Relaxed structures: MnCO3

In MnCO3, every Mn atom was replaced by Co or Ni. Each began in the structure of MnCO3, and the atoms and the lattice relaxed within its symmetry.

CoCO3 (R-3c), held on the lattice of MnCO3, spin-polarized, relaxed in PBE:
{"group": "R-3c", "cell": {"a": 4.8, "c": 15.797}, "sites": [["C", "6a", 0, 0, 0.25], ["Co", "6b", 0, 0, 0], ["O", "18e", 0, 0.2713, 0.75]]}
